Relaxed structures from a DFT study of H on C's site in C (Fd-3m)

They can include metastable forms and reference structures, such as a clean host or a free molecule. Learned potentials proposed many of the starting structures, and made any amorphous part.

A periodic cell (C127H, charge -1, net moment 2 μB), relaxed in r2SCAN with forces of up to 0.26 eV/Å left:
128
Lattice="7.1195 -7.1195 0 7.1195 0 7.1195 0 -7.1195 7.1195" pbc="T T T"
C 4.883 -3.994 1.327
C 3.124 -2.231 1.331
C 6.599 -5.708 1.378
C 1.397 -0.51 1.401
C 7.578 -8.465 2.237
C 5.79 -6.665 2.208
C 4.001 -4.892 2.223
C 2.223 -3.114 2.224
C 6.68 -7.56 3.106
C 4.889 -5.786 3.115
C 8.451 -5.788 3.105
C 3.112 -4.003 3.111
C 6.675 -3.999 3.115
C 1.332 -2.233 3.124
C 4.896 -2.225 3.112
C 3.123 -0.441 3.121
C 7.565 -10.232 4.002
C 9.344 -8.454 4.007
C 5.782 -8.449 3.998
C 4 -6.67 4.001
C 7.562 -6.672 3.998
C 2.221 -4.893 4.002
C 5.78 -4.892 4.001
C 4.002 -3.114 4.003
C 6.672 -9.341 4.889
C 4.892 -7.56 4.89
C 8.453 -7.563 4.892
C 3.116 -5.786 4.888
C 6.673 -5.781 4.89
C 10.232 -5.782 4.89
C 1.327 -3.995 4.883
C 4.894 -4.001 4.894
C 8.451 -4.001 4.89
C 3.112 -2.225 4.895
C 6.675 -2.224 4.886
C 4.885 -0.436 4.884
C 7.568 -12.012 5.781
C 5.782 -10.231 5.782
C 9.339 -10.234 5.783
C 7.56 -8.452 5.781
C 11.121 -8.451 5.78
C 3.997 -8.449 5.781
C 2.207 -6.663 5.791
C 5.78 -6.67 5.781
C 9.341 -6.672 5.781
C 4 -4.892 5.781
C 7.561 -4.891 5.781
C 5.782 -3.109 5.782
C 1.371 -5.714 6.601
C 6.601 -0.486 6.597
C 6.672 -11.125 6.67
C 4.891 -9.341 6.67
C 8.451 -9.342 6.672
C 3.106 -7.561 6.677
C 6.672 -7.561 6.671
C 10.234 -7.561 6.671
C 4.891 -5.782 6.672
C 8.453 -5.782 6.67
C 12.015 -5.781 6.671
C 3.116 -4 6.674
C 6.672 -4 6.671
C 10.232 -4 6.671
C 4.888 -2.224 6.675
C 8.45 -2.213 6.68
C 5.78 -12.01 7.567
C 9.325 -12.023 7.551
C 4.001 -10.231 7.564
C 7.559 -10.236 7.559
C 11.12 -10.231 7.559
C 2.236 -8.465 7.58
C 5.78 -8.452 7.561
C 9.341 -8.451 7.561
C 12.911 -8.437 7.552
C 3.995 -6.671 7.561
C 7.56 -6.671 7.561
C 11.123 -6.669 7.56
C 5.78 -4.891 7.561
C 9.34 -4.891 7.56
C 7.562 -3.109 7.561
H 7.899 -14.123 7.892
C 8.449 -11.128 8.447
C 6.674 -9.342 8.449
C 10.233 -9.341 8.45
C 4.892 -7.561 8.45
C 12.017 -7.557 8.446
C 6.682 -2.213 8.448
C 8.453 -7.561 8.451
C 3.105 -5.787 8.45
C 6.671 -5.782 8.451
C 10.233 -5.78 8.451
C 4.891 -4 8.45
C 8.454 -4.002 8.452
C 7.553 -12.02 9.326
C 11.117 -12.012 9.338
C 5.782 -10.233 9.339
C 9.337 -10.233 9.337
C 12.904 -10.227 9.335
C 4.007 -8.454 9.345
C 7.56 -8.451 9.341
C 11.123 -8.449 9.338
C 5.78 -6.673 9.341
C 9.341 -6.67 9.341
C 7.56 -4.891 9.341
C 9.354 -13.809 9.355
C 10.229 -11.121 10.228
C 8.452 -9.341 10.231
C 12.014 -9.341 10.227
C 6.674 -7.56 10.232
C 10.232 -7.56 10.23
C 4.891 -5.781 10.23
C 8.452 -5.781 10.231
C 6.672 -4 10.23
C 11.121 -13.795 11.121
C 9.338 -12.013 11.118
C 12.901 -12.011 11.121
C 7.559 -10.231 11.12
C 11.12 -10.23 11.12
C 5.78 -8.451 11.12
C 9.339 -8.448 11.122
C 7.56 -6.669 11.124
C 12.012 -11.12 12.011
C 10.228 -9.341 12.012
C 8.449 -7.558 12.015
C 6.672 -5.78 12.013
C 12.9 -13.796 12.9
C 11.121 -12.012 12.901
C 9.335 -10.228 12.904
C 7.553 -8.436 12.909

A periodic cell (C127H, charge -3), relaxed in r2SCAN with forces of up to 0.28 eV/Å left:
128
Lattice="7.1195 -7.1195 0 7.1195 0 7.1195 0 -7.1195 7.1195" pbc="T T T"
C 4.898 -4.001 1.329
C 3.127 -2.229 1.326
C 6.641 -5.739 1.38
C 1.399 -0.496 1.392
C 7.6 -8.436 2.208
C 5.79 -6.659 2.225
C 4.008 -4.892 2.227
C 2.229 -3.111 2.225
C 6.689 -7.559 3.103
C 4.898 -5.79 3.118
C 8.458 -5.787 3.106
C 3.117 -4.004 3.115
C 6.686 -3.999 3.12
C 1.33 -2.229 3.122
C 4.901 -2.221 3.115
C 3.126 -0.433 3.122
C 7.58 -10.233 4.006
C 9.348 -8.452 4.003
C 5.796 -8.449 4.002
C 4.012 -6.667 4.003
C 7.569 -6.672 3.999
C 2.229 -4.894 4.009
C 5.787 -4.893 4.006
C 4.008 -3.113 4.006
C 6.684 -9.345 4.893
C 4.9 -7.564 4.895
C 8.46 -7.562 4.894
C 3.127 -5.793 4.89
C 6.681 -5.783 4.895
C 10.243 -5.784 4.894
C 1.33 -3.998 4.891
C 4.901 -4.005 4.898
C 8.463 -4.001 4.896
C 3.117 -2.221 4.897
C 6.69 -2.232 4.888
C 4.892 -0.433 4.888
C 7.6 -12.031 5.804
C 5.796 -10.236 5.789
C 9.348 -10.235 5.785
C 7.571 -8.454 5.785
C 11.128 -8.454 5.785
C 4.003 -8.447 5.792
C 5.788 -6.672 5.785
C 9.35 -6.674 5.785
C 2.213 -6.647 5.804
C 4.006 -4.893 5.786
C 7.569 -4.892 5.786
C 5.788 -3.112 5.785
C 1.399 -5.727 6.623
C 6.617 -0.505 6.615
C 6.688 -11.134 6.68
C 4.9 -9.344 6.676
C 8.461 -9.345 6.677
C 3.107 -7.557 6.682
C 6.68 -7.564 6.675
C 10.243 -7.562 6.676
C 4.898 -5.784 6.676
C 8.462 -5.782 6.675
C 12.033 -5.79 6.678
C 3.126 -3.997 6.687
C 6.681 -4.001 6.675
C 10.242 -4.002 6.675
C 4.892 -2.231 6.686
C 8.454 -2.207 6.681
C 9.337 -12.025 7.538
C 12.922 -8.441 7.535
C 5.789 -12.012 7.58
C 4.012 -10.236 7.571
C 7.569 -10.239 7.567
C 11.128 -10.233 7.558
C 5.788 -8.454 7.567
C 9.35 -8.453 7.565
C 2.214 -8.436 7.592
C 4.001 -6.673 7.566
C 7.569 -6.674 7.565
C 11.137 -6.672 7.566
C 5.789 -4.893 7.564
C 9.349 -4.891 7.567
C 7.569 -3.104 7.564
H 7.308 -13.492 7.864
C 12.032 -7.561 8.448
C 6.688 -2.207 8.448
C 8.459 -11.131 8.452
C 6.681 -9.344 8.457
C 10.243 -9.344 8.454
C 4.899 -7.562 8.455
C 8.462 -7.564 8.456
C 3.108 -5.788 8.451
C 6.68 -5.783 8.456
C 10.241 -5.784 8.455
C 4.9 -4.002 8.455
C 8.459 -4.001 8.455
C 9.337 -13.821 9.332
C 11.125 -12.018 9.34
C 5.786 -10.232 9.346
C 9.347 -10.235 9.342
C 12.917 -10.228 9.338
C 4.006 -8.453 9.345
C 7.569 -8.452 9.347
C 11.134 -8.45 9.341
C 5.789 -6.674 9.347
C 9.349 -6.672 9.348
C 7.57 -4.893 9.346
C 7.556 -12.007 9.351
C 10.242 -11.124 10.234
C 8.462 -9.343 10.238
C 12.026 -9.342 10.232
C 6.681 -7.563 10.239
C 10.243 -7.563 10.237
C 4.9 -5.785 10.238
C 8.46 -5.783 10.239
C 6.683 -4.002 10.237
C 11.128 -13.8 11.126
C 9.347 -12.017 11.122
C 12.917 -12.02 11.131
C 7.565 -10.236 11.122
C 11.131 -10.232 11.127
C 5.788 -8.454 11.127
C 9.343 -8.445 11.133
C 7.569 -6.674 11.136
C 12.026 -11.126 12.017
C 10.239 -9.34 12.017
C 8.454 -7.557 12.032
C 6.688 -5.791 12.032
C 12.923 -13.823 12.919
C 11.134 -12.018 12.908
C 9.344 -10.225 12.912
C 7.541 -8.441 12.917

A periodic cell (C127H, net moment 1 μB), relaxed in r2SCAN with forces of up to 0.26 eV/Å left:
128
Lattice="7.1195 -7.1195 0 7.1195 0 7.1195 0 -7.1195 7.1195" pbc="T T T"
C 4.882 -3.995 1.332
C 3.123 -2.231 1.332
C 6.566 -5.708 1.403
C 1.401 -0.495 1.395
C 7.578 -8.459 2.234
C 5.774 -6.67 2.22
C 3.997 -4.892 2.222
C 2.223 -3.115 2.224
C 6.679 -7.56 3.109
C 4.88 -5.781 3.122
C 8.454 -5.794 3.108
C 3.111 -4.002 3.111
C 6.663 -3.999 3.117
C 1.332 -2.23 3.121
C 4.892 -2.223 3.112
C 3.126 -0.443 3.124
C 7.565 -10.232 4.001
C 9.343 -8.454 4.006
C 5.782 -8.45 4
C 3.999 -6.672 4.001
C 7.56 -6.673 4.001
C 2.221 -4.891 3.998
C 5.779 -4.893 4.003
C 4.001 -3.113 4.003
C 6.673 -9.343 4.89
C 4.892 -7.561 4.89
C 8.452 -7.563 4.893
C 3.121 -5.78 4.882
C 6.672 -5.782 4.892
C 10.23 -5.782 4.89
C 1.332 -3.995 4.883
C 4.891 -4.002 4.892
C 8.452 -4.001 4.892
C 3.112 -2.222 4.892
C 6.663 -2.226 4.886
C 4.883 -0.442 4.883
C 7.561 -12.013 5.777
C 5.782 -10.234 5.782
C 9.34 -10.231 5.781
C 4.001 -8.45 5.783
C 7.56 -8.453 5.781
C 11.119 -8.451 5.781
C 2.223 -6.671 5.777
C 5.781 -6.673 5.781
C 9.339 -6.671 5.781
C 4.004 -4.892 5.781
C 7.56 -4.89 5.781
C 5.781 -3.111 5.783
C 1.417 -5.695 6.562
C 6.581 -0.493 6.585
C 6.673 -11.126 6.674
C 4.892 -9.344 6.673
C 8.451 -9.344 6.672
C 3.113 -7.562 6.679
C 6.673 -7.563 6.672
C 10.229 -7.561 6.672
C 4.895 -5.782 6.671
C 8.451 -5.781 6.671
C 12.005 -5.78 6.67
C 3.117 -3.999 6.668
C 6.673 -4 6.672
C 10.23 -4 6.672
C 4.886 -2.225 6.668
C 8.454 -2.214 6.683
C 5.775 -12.016 7.563
C 9.333 -12.023 7.562
C 4.001 -10.234 7.565
C 7.559 -10.236 7.56
C 11.12 -10.231 7.562
C 2.239 -8.463 7.579
C 5.782 -8.454 7.561
C 9.339 -8.453 7.561
C 12.907 -8.432 7.563
C 4.004 -6.673 7.562
C 7.56 -6.672 7.561
C 11.118 -6.671 7.56
C 5.781 -4.89 7.561
C 9.339 -4.891 7.561
C 7.561 -3.107 7.562
H 7.923 -14.094 7.894
C 8.447 -11.13 8.445
C 6.672 -9.344 8.452
C 10.23 -9.344 8.45
C 4.895 -7.564 8.453
C 8.451 -7.563 8.45
C 12.008 -7.559 8.451
C 3.113 -5.792 8.452
C 6.673 -5.781 8.45
C 10.229 -5.782 8.451
C 4.893 -4 8.45
C 8.452 -4.001 8.451
C 6.682 -2.213 8.45
C 7.565 -12.028 9.328
C 11.12 -12.013 9.338
C 5.779 -10.233 9.341
C 9.339 -10.237 9.339
C 12.902 -10.226 9.338
C 4.006 -8.454 9.344
C 7.56 -8.454 9.341
C 11.119 -8.451 9.339
C 5.782 -6.671 9.341
C 9.339 -6.673 9.34
C 7.56 -4.89 9.34
C 9.361 -13.809 9.36
C 10.232 -11.123 10.23
C 8.451 -9.344 10.23
C 12.012 -9.339 10.229
C 6.672 -7.562 10.23
C 10.23 -7.562 10.23
C 4.892 -5.782 10.231
C 8.451 -5.782 10.229
C 6.673 -3.999 10.229
C 11.122 -13.793 11.124
C 9.338 -12.013 11.118
C 12.9 -12.01 11.119
C 7.566 -10.231 11.122
C 11.121 -10.231 11.12
C 5.78 -8.451 11.12
C 9.34 -8.452 11.121
C 7.559 -6.671 11.12
C 12.011 -11.122 12.011
C 10.232 -9.34 12.011
C 8.452 -7.557 12.01
C 6.672 -5.782 12.006
C 12.896 -13.787 12.9
C 11.117 -12.011 12.901
C 9.338 -10.227 12.902
C 7.569 -8.432 12.913

A periodic cell (C279H, charge +1), relaxed in r2SCAN:
280
Lattice="0 -7.1195 10.6792 -7.1195 -10.6792 0 10.6792 0 -7.1195" pbc="T T T"
C 9.341 -1.336 -6.666
C 4.896 -7.568 -5.8
C 6.673 -5.785 -5.787
C 8.452 -4.007 -5.783
C 8.444 -0.447 -5.782
C 3.014 -9.295 -5.686
C 2.221 -10.241 -4.892
C 4.01 -8.479 -4.915
C 5.781 -6.678 -4.898
C 7.561 -4.896 -4.894
C 5.781 -3.117 -4.894
C 9.341 -3.117 -4.892
C 7.561 -1.337 -4.892
C 3.112 -11.127 -3.995
C 4.889 -9.351 -4.005
C 1.316 -9.34 -3.986
C 3.105 -7.561 -3.999
C 6.671 -7.567 -4.009
C 4.892 -5.786 -4.006
C 6.671 -4.006 -4.004
C 4.892 -2.225 -4.003
C 8.451 -2.227 -4.003
C 6.671 -0.447 -4.003
C 2.221 -12.016 -3.112
C 0.439 -10.238 -3.109
C 4.002 -10.236 -3.115
C 2.222 -8.456 -3.113
C 5.781 -8.456 -3.119
C 0.445 -6.673 -3.114
C 4.005 -6.676 -3.115
C 7.562 -6.676 -3.117
C 2.223 -4.893 -3.114
C 5.782 -4.897 -3.114
C 4.002 -3.113 -3.113
C 7.561 -3.117 -3.113
C 5.782 -1.336 -3.112
C 3.112 -12.906 -2.222
C -2.226 -11.122 -2.224
C 1.332 -11.126 -2.221
C 4.893 -11.125 -2.224
C -0.447 -9.343 -2.222
C 3.113 -9.345 -2.223
C 1.332 -7.562 -2.221
C 4.893 -7.566 -2.226
C -0.445 -5.782 -2.224
C 3.111 -5.783 -2.224
C 6.673 -5.786 -2.225
C 1.334 -4.002 -2.221
C 4.892 -4.004 -2.225
C 8.452 -4.007 -2.224
C 3.112 -2.221 -2.222
C 6.672 -2.226 -2.223
C 2.222 -13.796 -1.334
C 0.442 -12.015 -1.332
C 4.003 -12.013 -1.337
C -1.336 -10.233 -1.334
C 2.223 -10.235 -1.334
C 5.783 -10.234 -1.337
C 0.444 -8.454 -1.333
C 4.003 -8.454 -1.335
C 7.563 -8.455 -1.336
C -3.105 -8.447 -1.342
C -1.332 -6.672 -1.336
C 2.224 -6.674 -1.334
C 5.783 -6.674 -1.335
C 0.446 -4.893 -1.334
C 4.004 -4.895 -1.334
C 7.562 -4.896 -1.333
C 2.223 -3.11 -1.332
C 5.782 -3.116 -1.334
C 4 -1.332 -1.331
C 4.895 -12.899 -0.451
C -3.986 -7.545 -0.451
C 3.115 -14.684 -0.446
C 1.334 -12.905 -0.444
C -4.009 -11.109 -0.447
C -0.447 -11.124 -0.444
C 3.113 -11.124 -0.445
C -2.224 -9.341 -0.447
C 1.333 -9.345 -0.444
C 4.892 -9.344 -0.446
C -0.445 -7.563 -0.444
C 3.113 -7.564 -0.444
C 6.672 -7.567 -0.446
C -2.221 -5.779 -0.446
C 1.335 -5.784 -0.443
C 4.893 -5.785 -0.444
C 8.455 -5.785 -0.444
C -0.446 -4.005 -0.443
C 3.112 -4.004 -0.444
C 6.674 -4.005 -0.444
C 1.329 -2.224 -0.438
C 4.892 -2.223 -0.444
H -6.309 -9.872 0.079
C 0.445 -13.795 0.446
C 4.006 -13.784 0.435
C -1.337 -12.014 0.446
C 2.223 -12.014 0.446
C 5.785 -12.011 0.441
C -3.117 -10.232 0.443
C 0.444 -10.235 0.446
C 4.003 -10.234 0.444
C -1.335 -8.453 0.444
C 2.223 -8.455 0.446
C 5.782 -8.454 0.444
C -4.87 -8.429 0.421
C -3.106 -6.665 0.441
C 0.445 -6.674 0.446
C 4.003 -6.675 0.446
C 7.563 -6.672 0.446
C -1.334 -4.893 0.445
C 2.224 -4.894 0.447
C 5.784 -4.895 0.445
C 9.345 -4.897 0.448
C 0.443 -3.115 0.448
C 4.003 -3.114 0.444
C 2.199 -1.314 0.44
C 1.337 -14.686 1.337
C -3.999 -12.911 1.345
C -0.445 -12.905 1.335
C 3.115 -12.903 1.334
C -2.227 -11.122 1.334
C 1.334 -11.124 1.336
C 4.893 -11.123 1.333
C -4.009 -9.342 1.32
C -0.446 -9.344 1.335
C 3.113 -9.344 1.335
C 6.67 -9.346 1.332
C -2.226 -7.564 1.333
C 1.334 -7.564 1.335
C 4.893 -7.565 1.335
C 8.447 -7.573 1.331
C -0.446 -5.785 1.336
C 3.114 -5.785 1.336
C 6.675 -5.785 1.337
C 10.248 -5.781 1.338
C 1.333 -4.007 1.337
C 4.895 -4.006 1.338
C -0.448 -2.234 1.338
C -5.729 -11.226 1.437
C 4.027 -15.547 2.198
C -1.334 -13.795 2.225
C 2.226 -13.797 2.227
C -6.683 -12.016 2.227
C -3.116 -12.013 2.224
C 0.444 -12.015 2.225
C 4.004 -12.014 2.223
C -4.92 -10.229 2.205
C -1.336 -10.234 2.224
C 2.224 -10.234 2.225
C 5.782 -10.235 2.224
C -3.119 -8.457 2.221
C 0.444 -8.455 2.225
C 4.003 -8.455 2.225
C 7.561 -8.456 2.226
C -1.337 -6.676 2.225
C 2.224 -6.675 2.226
C 5.784 -6.676 2.225
C 9.363 -6.667 2.249
C 0.444 -4.896 2.226
C 4.005 -4.896 2.225
C 7.568 -4.897 2.226
C 2.224 -3.118 2.227
C 1.335 -16.469 3.12
C -0.443 -14.687 3.115
C 3.128 -14.687 3.112
C -5.779 -12.922 3.132
C -2.223 -12.907 3.116
C 1.336 -12.905 3.115
C 4.896 -12.902 3.111
C -4 -11.134 3.122
C -0.446 -11.124 3.115
C 3.114 -11.124 3.114
C 6.671 -11.125 3.112
C 8.436 -9.361 3.11
C -2.227 -9.345 3.112
C 1.334 -9.344 3.115
C 4.893 -9.345 3.115
C -0.447 -7.565 3.115
C 3.114 -7.565 3.115
C 6.672 -7.565 3.116
C -2.227 -5.786 3.114
C 1.334 -5.786 3.116
C 4.895 -5.786 3.115
C -0.448 -4.008 3.117
C 3.117 -4.008 3.117
C -1.334 -15.575 4.004
C 2.244 -15.598 3.998
C -3.113 -13.795 4.004
C 0.445 -13.795 4.001
C 4.006 -13.795 4.002
C -4.896 -12.016 4.006
C -1.335 -12.015 4.004
C 2.225 -12.014 4.005
C 5.783 -12.014 4.003
C -3.117 -10.232 4.003
C 0.444 -10.234 4.005
C 4.003 -10.234 4.005
C 7.558 -10.239 4.008
C -1.337 -8.455 4.005
C 2.224 -8.455 4.005
C 5.783 -8.456 4.005
C 0.444 -6.676 4.005
C 4.005 -6.675 4.004
C 7.564 -6.677 4.007
C -1.337 -4.897 4.006
C 2.225 -4.896 4.005
C 0.441 -3.12 4.009
C -0.446 -16.466 4.894
C -2.222 -14.685 4.894
C 1.329 -14.681 4.904
C -4.002 -12.907 4.895
C -0.444 -12.905 4.896
C 3.115 -12.905 4.893
C -2.225 -11.127 4.894
C 1.334 -11.124 4.895
C 4.892 -11.125 4.894
C -4.008 -9.345 4.893
C -0.447 -9.344 4.895
C 3.112 -9.344 4.896
C 6.67 -9.346 4.897
C -2.227 -7.564 4.894
C 1.335 -7.564 4.895
C 4.894 -7.565 4.894
C -0.445 -5.786 4.895
C 3.116 -5.785 4.894
C 1.336 -4.007 4.896
C -3.112 -15.573 5.781
C 0.443 -15.575 5.786
C -4.893 -13.793 5.782
C -1.334 -13.794 5.783
C 2.225 -13.795 5.783
C -3.115 -12.014 5.783
C 0.444 -12.012 5.786
C 4.003 -12.015 5.784
C -1.337 -10.234 5.783
C 2.223 -10.234 5.786
C 0.444 -8.454 5.785
C 4.003 -8.455 5.785
C -1.336 -6.676 5.785
C 2.225 -6.673 5.784
C 5.785 -6.675 5.783
C 0.445 -4.894 5.784
C -2.22 -16.463 6.67
C -4 -14.681 6.669
C -0.446 -14.681 6.676
C -2.223 -12.903 6.673
C 1.333 -12.903 6.677
C -4.006 -11.123 6.672
C -0.448 -11.123 6.674
C 3.114 -11.123 6.676
C -2.228 -9.345 6.673
C 1.334 -9.342 6.676
C -0.444 -7.563 6.675
C 3.115 -7.562 6.674
C 1.337 -5.782 6.672
C -3.106 -17.351 7.555
C -4.888 -15.567 7.554
C -1.332 -15.572 7.563
C -3.112 -13.791 7.561
C -1.335 -12.013 7.564
C -3.116 -10.234 7.563
C 0.446 -10.232 7.567
C -1.335 -8.453 7.565
C 2.222 -8.451 7.568
C 0.447 -6.671 7.565
C -3.985 -16.458 8.435
C -5.78 -14.663 8.434
C -4.002 -12.898 8.449
C -0.456 -9.35 8.45
C -2.22 -14.679 8.451
C -2.227 -11.125 8.451
C 1.337 -7.549 8.458
C -4.869 -17.33 9.318
C -4.888 -13.783 9.336
C -3.114 -12.012 9.342
C -1.337 -10.236 9.346
C 0.451 -8.432 9.37
C -5.703 -16.382 10.152
C -0.548 -7.663 10.182

A periodic cell (C279H, charge -1, net moment 2 μB), relaxed in r2SCAN:
280
Lattice="0 -7.1195 10.6792 -7.1195 -10.6792 0 10.6792 0 -7.1195" pbc="T T T"
C 9.353 -1.321 -6.683
C 4.89 -7.571 -5.789
C 6.674 -5.785 -5.785
C 8.455 -4.003 -5.786
C 8.46 -0.441 -5.789
C 3.041 -9.271 -5.741
C 2.234 -10.226 -4.909
C 3.997 -8.464 -4.909
C 5.781 -6.678 -4.899
C 7.564 -4.894 -4.896
C 5.784 -3.114 -4.895
C 9.347 -3.111 -4.899
C 7.568 -1.332 -4.899
C 3.123 -11.124 -4.011
C 4.894 -9.353 -4.011
C 1.33 -9.348 -4
C 3.117 -7.56 -4
C 6.672 -7.566 -4.008
C 4.894 -5.785 -4.006
C 6.674 -4.004 -4.006
C 4.894 -2.224 -4.004
C 8.457 -2.222 -4.008
C 6.676 -0.445 -4.006
C 2.228 -12.011 -3.119
C 0.442 -10.233 -3.112
C 4.006 -10.236 -3.118
C 2.225 -8.455 -3.116
C 5.781 -8.457 -3.12
C 0.446 -6.675 -3.115
C 4.003 -6.672 -3.113
C 7.563 -6.676 -3.117
C 2.225 -4.893 -3.113
C 5.783 -4.894 -3.117
C 4.003 -3.114 -3.113
C 7.567 -3.114 -3.118
C 5.785 -1.334 -3.115
C 3.115 -12.904 -2.225
C -2.226 -11.124 -2.225
C 1.334 -11.124 -2.226
C 4.895 -11.124 -2.224
C -0.447 -9.345 -2.223
C 3.115 -9.345 -2.226
C 1.335 -7.565 -2.225
C 4.894 -7.564 -2.227
C -0.444 -5.785 -2.224
C 3.115 -5.783 -2.224
C 6.673 -5.784 -2.227
C 1.334 -4.003 -2.224
C 4.894 -4.003 -2.225
C 8.454 -4.004 -2.226
C 3.112 -2.222 -2.222
C 6.676 -2.225 -2.227
C 2.225 -13.794 -1.335
C 0.445 -12.014 -1.335
C 4.006 -12.013 -1.336
C -1.337 -10.235 -1.334
C 2.225 -10.235 -1.337
C 5.785 -10.235 -1.334
C -3.115 -8.455 -1.334
C 0.444 -8.454 -1.334
C 4.004 -8.455 -1.336
C 7.563 -8.454 -1.336
C -1.334 -6.674 -1.334
C 2.224 -6.674 -1.334
C 5.783 -6.675 -1.337
C 0.445 -4.894 -1.334
C 4.004 -4.893 -1.335
C 7.564 -4.895 -1.337
C 2.221 -3.11 -1.332
C 5.786 -3.114 -1.336
C 4.001 -1.332 -1.332
C 3.114 -14.683 -0.446
C 1.335 -12.904 -0.445
C 4.894 -12.901 -0.447
C -4.011 -11.124 -0.437
C -0.445 -11.124 -0.445
C 3.115 -11.123 -0.446
C -2.227 -9.345 -0.444
C 1.335 -9.345 -0.446
C 4.894 -9.344 -0.446
C -4 -7.56 -0.442
C -0.446 -7.565 -0.444
C 3.114 -7.565 -0.445
C 6.672 -7.563 -0.448
C -2.223 -5.783 -0.444
C 1.335 -5.784 -0.444
C 4.894 -5.785 -0.446
C 8.453 -5.784 -0.447
C -0.443 -4.002 -0.443
C 3.115 -4.004 -0.445
C 6.675 -4.005 -0.446
C 1.334 -2.218 -0.436
C 4.895 -2.225 -0.445
C 0.446 -13.794 0.445
C 4.006 -13.789 0.44
C -1.335 -12.014 0.445
C 2.225 -12.014 0.445
C 5.785 -12.014 0.445
C -3.118 -10.236 0.446
C 0.446 -10.234 0.445
C 4.005 -10.234 0.445
C -4.909 -8.464 0.436
C -1.336 -8.455 0.446
C 2.224 -8.455 0.445
C 5.783 -8.455 0.444
C -3.113 -6.672 0.444
C 0.445 -6.675 0.445
C 4.005 -6.675 0.445
C 7.559 -6.675 0.439
C -1.334 -4.893 0.444
C 2.226 -4.895 0.446
C 5.786 -4.897 0.445
C 9.345 -4.896 0.446
C 0.447 -3.11 0.447
C 4.012 -3.122 0.447
C 2.243 -1.352 0.464
H -6.33 -10.578 0.788
C 1.336 -14.684 1.335
C -3.989 -12.919 1.336
C -0.444 -12.904 1.335
C 3.114 -12.903 1.334
C -2.224 -11.125 1.336
C 1.335 -11.124 1.334
C 4.894 -11.124 1.335
C -4.011 -9.353 1.334
C -0.445 -9.344 1.335
C 3.114 -9.344 1.335
C 6.674 -9.344 1.335
C -2.226 -7.564 1.335
C 1.335 -7.564 1.335
C 4.894 -7.565 1.335
C 8.443 -7.56 1.324
C -0.444 -5.784 1.335
C 3.115 -5.786 1.335
C 6.674 -5.785 1.333
C 10.234 -5.784 1.336
C 1.336 -4.005 1.336
C 4.899 -4.008 1.334
C -0.437 -2.217 1.334
C -5.713 -11.196 1.407
C 4.01 -15.572 2.223
C -1.332 -13.796 2.225
C 2.226 -13.795 2.226
C -6.655 -12.032 2.243
C -3.107 -12.019 2.23
C 0.446 -12.014 2.225
C 4.004 -12.014 2.225
C -4.877 -10.253 2.242
C -1.335 -10.234 2.225
C 2.225 -10.234 2.225
C 5.784 -10.234 2.225
C -3.119 -8.457 2.221
C 0.445 -8.455 2.225
C 4.005 -8.455 2.225
C 7.564 -8.454 2.224
C -1.335 -6.675 2.224
C 2.225 -6.675 2.225
C 5.785 -6.675 2.224
C 9.343 -6.679 2.223
C 0.446 -4.895 2.225
C 4.007 -4.898 2.225
C 7.566 -4.896 2.226
C 2.23 -3.122 2.23
C 1.336 -16.464 3.114
C -0.445 -14.683 3.114
C 3.114 -14.686 3.114
C -5.783 -12.92 3.131
C -2.221 -12.906 3.118
C 1.334 -12.903 3.115
C 4.893 -12.905 3.115
C -3.99 -11.125 3.131
C -0.445 -11.123 3.115
C 3.114 -11.124 3.114
C 6.672 -11.126 3.115
C -2.225 -9.344 3.115
C 1.335 -9.344 3.115
C 4.894 -9.344 3.115
C 8.449 -9.349 3.118
C -0.445 -7.564 3.114
C 3.115 -7.565 3.115
C 6.675 -7.564 3.114
C -2.226 -5.785 3.113
C 1.335 -5.786 3.116
C 4.896 -5.785 3.115
C -0.445 -4.005 3.115
C 3.117 -4.009 3.117
C -1.333 -15.574 4.005
C 2.223 -15.572 4.009
C -3.113 -13.796 4.007
C 0.44 -13.789 4.006
C 4.003 -13.797 4.003
C -4.89 -12.019 4.013
C -1.333 -12.014 4.008
C 2.225 -12.014 4.005
C 5.783 -12.015 4.004
C -3.108 -10.236 4.012
C 0.445 -10.234 4.005
C 4.004 -10.234 4.004
C 7.561 -10.236 4.003
C -1.335 -8.454 4.004
C 2.225 -8.455 4.005
C 5.786 -8.454 4.004
C 0.444 -6.675 4.005
C 4.006 -6.675 4.005
C 7.568 -6.673 4.003
C -1.336 -4.895 4.003
C 2.226 -4.898 4.007
C 0.447 -3.123 4.013
C -0.444 -16.464 4.894
C -2.224 -14.685 4.896
C 1.324 -14.674 4.89
C -4.002 -12.906 4.899
C -0.446 -12.902 4.895
C 3.115 -12.905 4.894
C -2.221 -11.123 4.898
C 1.335 -11.124 4.895
C 4.894 -11.124 4.894
C -4.005 -9.344 4.894
C -0.444 -9.344 4.895
C 3.115 -9.344 4.895
C 6.674 -9.344 4.894
C -2.226 -7.564 4.893
C 1.335 -7.564 4.895
C 4.895 -7.565 4.894
C -0.446 -5.784 4.894
C 3.115 -5.786 4.896
C 1.335 -4.01 4.899
C -3.114 -15.575 5.785
C 0.444 -15.573 5.785
C -4.894 -13.796 5.787
C -1.335 -13.794 5.786
C 2.224 -13.793 5.784
C -3.113 -12.015 5.788
C 0.445 -12.014 5.785
C 4.004 -12.014 5.784
C -1.333 -10.235 5.786
C 2.225 -10.233 5.785
C 0.445 -8.454 5.785
C 4.004 -8.454 5.785
C -1.336 -6.675 5.784
C 2.225 -6.675 5.786
C 5.786 -6.674 5.784
C 0.445 -4.897 5.787
C -2.223 -16.464 6.673
C -4.005 -14.685 6.676
C -0.445 -14.684 6.675
C -2.224 -12.904 6.677
C 1.336 -12.903 6.675
C -4.004 -11.124 6.676
C -0.444 -11.125 6.674
C 3.115 -11.123 6.674
C -2.224 -9.343 6.674
C 1.335 -9.343 6.675
C -0.445 -7.563 6.675
C 3.114 -7.564 6.676
C 1.334 -5.785 6.676
C -3.112 -17.353 7.562
C -4.895 -15.573 7.565
C -1.335 -15.574 7.565
C -3.115 -13.795 7.566
C -1.334 -12.014 7.566
C -3.114 -10.233 7.565
C 0.444 -10.236 7.563
C -1.336 -8.454 7.564
C 2.222 -8.451 7.568
C 0.444 -6.673 7.568
C -4 -16.467 8.45
C -5.789 -14.673 8.444
C -0.442 -9.349 8.45
C -2.225 -14.684 8.456
C -4.005 -12.904 8.456
C -2.224 -11.123 8.456
C 1.331 -7.56 8.46
C -4.895 -13.794 9.344
C -3.114 -12.014 9.345
C -1.334 -10.233 9.345
C -4.908 -17.345 9.354
C 0.437 -8.44 9.353
C -5.741 -16.391 10.162
C -0.518 -7.608 10.161
